Relaxed structures: Ru4CoAl5

Films of Ru4CoAl5 with (110) faces were cut to different thicknesses. Each has the bulk's composition, and bare surfaces. The in-plane lattice was held at the bulk's, and all atoms relaxed.

The (110) surface of Ru4CoAl5 (P4/mmm), 4.2 Å film, spin-polarized, relaxed in r2SCAN:
20
Lattice="14.7677 0 0 0 4.1825 0 0 0 15.0873" pbc="T T F"
Al 1.616 0 6.405
Al 13.152 0 6.405
Al 4.434 0 6.51
Al 7.384 0 6.51
Al 10.333 0 6.51
Ru 2.942 2.091 6.481
Ru 5.912 2.091 6.48
Ru 8.855 2.091 6.48
Ru 11.826 2.091 6.481
Co 0 2.091 6.876
Co 0 0 8.211
Ru 2.942 0 8.606
Ru 5.912 0 8.608
Ru 8.855 0 8.608
Ru 11.826 0 8.606
Al 4.434 2.091 8.577
Al 7.384 2.091 8.577
Al 10.333 2.091 8.577
Al 1.616 2.091 8.682
Al 13.152 2.091 8.682

The (110) surface of Ru4CoAl5 (P4/mmm), 4.2 Å film, spin-polarized, relaxed in PBEsol:
20
Lattice="14.7383 0 0 0 4.1747 0 0 0 15.0873" pbc="T T F"
Al 1.54 0 6.391
Al 13.198 0 6.391
Al 4.405 0 6.486
Al 7.369 0 6.486
Al 10.334 0 6.486
Ru 2.907 2.087 6.51
Ru 5.882 2.087 6.51
Ru 8.856 2.087 6.51
Ru 11.831 2.087 6.51
Co 0 2.087 6.872
Co 0 0 8.215
Ru 2.907 0 8.578
Ru 5.882 0 8.577
Ru 8.856 0 8.577
Ru 11.831 0 8.578
Al 4.405 2.087 8.601
Al 7.369 2.087 8.601
Al 10.334 2.087 8.601
Al 1.54 2.087 8.696
Al 13.198 2.087 8.696

The (110) surface of Ru4CoAl5 (P4/mmm), 6.3 Å film, spin-polarized, relaxed in r2SCAN:
30
Lattice="14.7677 0 0 0 4.1825 0 0 0 17.1747" pbc="T T F"
Al 4.392 0 6.51
Al 7.384 0 6.514
Al 10.376 0 6.51
Ru 2.875 2.091 6.485
Ru 5.889 2.091 6.492
Ru 8.878 2.091 6.492
Ru 11.892 2.091 6.485
Al 1.427 0 6.552
Al 13.341 0 6.552
Co 0 2.091 6.58
Co 0 0 8.587
Ru 2.892 0 8.587
Ru 5.891 0 8.587
Ru 8.877 0 8.587
Ru 11.876 0 8.587
Al 1.434 2.091 8.587
Al 4.387 2.091 8.587
Al 7.384 2.091 8.587
Al 10.381 2.091 8.587
Al 13.334 2.091 8.587
Al 1.427 0 10.623
Al 13.341 0 10.623
Co 0 2.091 10.595
Al 4.392 0 10.665
Al 7.384 0 10.661
Al 10.376 0 10.665
Ru 2.875 2.091 10.689
Ru 5.889 2.091 10.683
Ru 8.878 2.091 10.683
Ru 11.892 2.091 10.689

The (110) surface of Ru4CoAl5 (P4/mmm), 6.3 Å film, spin-polarized, relaxed in PBEsol:
30
Lattice="14.7383 0 0 0 4.1747 0 0 0 17.1747" pbc="T T F"
Al 1.4 0 6.515
Al 4.375 0 6.491
Al 7.369 0 6.492
Al 10.364 0 6.491
Al 13.338 0 6.515
Ru 2.866 2.087 6.518
Ru 5.874 2.087 6.52
Ru 8.864 2.087 6.52
Ru 11.872 2.087 6.518
Co 0 2.087 6.643
Co 0 0 8.587
Ru 2.882 0 8.587
Ru 5.88 0 8.587
Ru 8.859 0 8.587
Ru 11.856 0 8.587
Al 1.423 2.087 8.587
Al 4.375 2.087 8.587
Al 7.369 2.087 8.587
Al 10.364 2.087 8.587
Al 13.315 2.087 8.587
Co 0 2.087 10.531
Al 1.4 0 10.66
Al 4.375 0 10.684
Al 7.369 0 10.683
Al 10.364 0 10.684
Al 13.338 0 10.66
Ru 2.866 2.087 10.656
Ru 5.874 2.087 10.655
Ru 8.864 2.087 10.655
Ru 11.872 2.087 10.656
